Relaxed structures: Hf2SnPtS8

The amount of As in Hf2SnPtS8 was varied, by putting it in place of one S atom (site 1 of 4) in cells of 24 and 12 atoms. In each cell the atoms and the lattice relaxed.

As substituting for S (site 1 of 4) in Hf2SnPtS8 (P2/m), 6.25% As, relaxed in PBE+D3(BJ) (VASP):
24
Lattice="-6.25 3.613 -0.0006 6.25 3.613 0.0006 0.029 3.613 -10.9127" pbc="T T T"
Sn 0.028 3.61 -10.883
Pt -3.097 5.419 -10.87
Pt 3.151 5.419 -10.872
Sn 0.028 7.229 -10.883
S -4.018 7.237 -9.575
S 2.232 7.215 -9.574
S -1.134 5.419 -9.482
S -1.149 9.032 -9.49
As 1.06 5.419 -7.176
S -2.074 3.622 -6.904
S -5.182 5.419 -6.938
S -2.074 7.216 -6.904
Hf 0.014 3.61 -5.478
Hf -3.108 5.419 -5.471
Hf 3.148 5.419 -5.467
Hf 0.014 7.229 -5.478
S 2.091 3.618 -4.038
S -1.017 5.419 -4.013
S 5.228 5.419 -4.017
S 2.091 7.221 -4.038
S 1.177 1.806 -1.361
S 1.177 5.419 -1.353
S -2.214 3.616 -1.255
S 4.036 3.61 -1.255

As substituting for S (site 1 of 4) in Hf2SnPtS8 (P2/m), 12.5% As, relaxed in PBE+D3(BJ) (VASP):
12
Lattice="0 -3.583 0 -6.2876 0 -0.0137 0.0082 0 -10.8517" pbc="T T T"
Pt -3.138 -1.791 -10.795
Sn 0.002 0 -10.807
S -4.083 0 -9.488
S -1.183 -1.791 -9.409
As -5.205 -1.791 -7.186
S -2.089 0 -6.875
Hf -3.126 -1.791 -5.439
Hf -0.019 0 -5.434
S -1.016 -1.791 -3.983
S -4.203 0 -4.025
S -5.098 -1.791 -1.345
S -2.223 0 -1.244
